Relaxed structures: Zr3Ti3C4

In Zr3Ti3C4, every Ti atom was replaced by V, Nb or Ta. Each began in the structure of Zr3Ti3C4, and the atoms and the lattice relaxed within its symmetry.

Zr3Ti3C4 (P3m1), unstable to distortion according to a learned potential, relaxed in PBEsol (VASP):
{"group": "P3m1", "cell": {"a": 3.179, "c": 15.752}, "sites": [["C", "1a", 0, 0, 0.5826], ["C", "1a", 0, 0, 0.9117], ["C", "1c", "2/3", "1/3", 0.0944], ["C", "1c", "2/3", "1/3", 0.4238], ["Ti", "1a", 0, 0, 0.1576], ["Ti", "1b", "1/3", "2/3", 0.5015], ["Ti", "1c", "2/3", "1/3", 0.6461], ["Zr", "1a", 0, 0, 0.3462], ["Zr", "1b", "1/3", "2/3", 0.0014], ["Zr", "1c", "2/3", "1/3", 0.8347]]}

Zr3Nb3C4 (P3m1), unstable to distortion according to a learned potential, relaxed in PBEsol (VASP):
{"group": "P3m1", "cell": {"a": 3.212, "c": 15.872}, "sites": [["C", "1a", 0, 0, 0.5843], ["C", "1a", 0, 0, 0.9116], ["C", "1c", "2/3", "1/3", 0.0921], ["C", "1c", "2/3", "1/3", 0.4202], ["Nb", "1a", 0, 0, 0.1601], ["Nb", "1b", "1/3", "2/3", 0.5008], ["Nb", "1c", "2/3", "1/3", 0.6514], ["Zr", "1a", 0, 0, 0.3427], ["Zr", "1b", "1/3", "2/3", 0.0009], ["Zr", "1c", "2/3", "1/3", 0.8358]]}

Zr3V3C4 (P3m1), held on the lattice of Zr3Ti3C4, spin-polarized, relaxed in PBEsol (VASP):
{"group": "P3m1", "cell": {"a": 3.179, "c": 15.753}, "sites": [["C", "1a", 0, 0, 0.5814], ["C", "1a", 0, 0, 0.9106], ["C", "1c", "2/3", "1/3", 0.0995], ["C", "1c", "2/3", "1/3", 0.4298], ["V", "1a", 0, 0, 0.1566], ["V", "1b", "1/3", "2/3", 0.502], ["V", "1c", "2/3", "1/3", 0.636], ["Zr", "1a", 0, 0, 0.35], ["Zr", "1b", "1/3", "2/3", 0.0021], ["Zr", "1c", "2/3", "1/3", 0.8319]]}
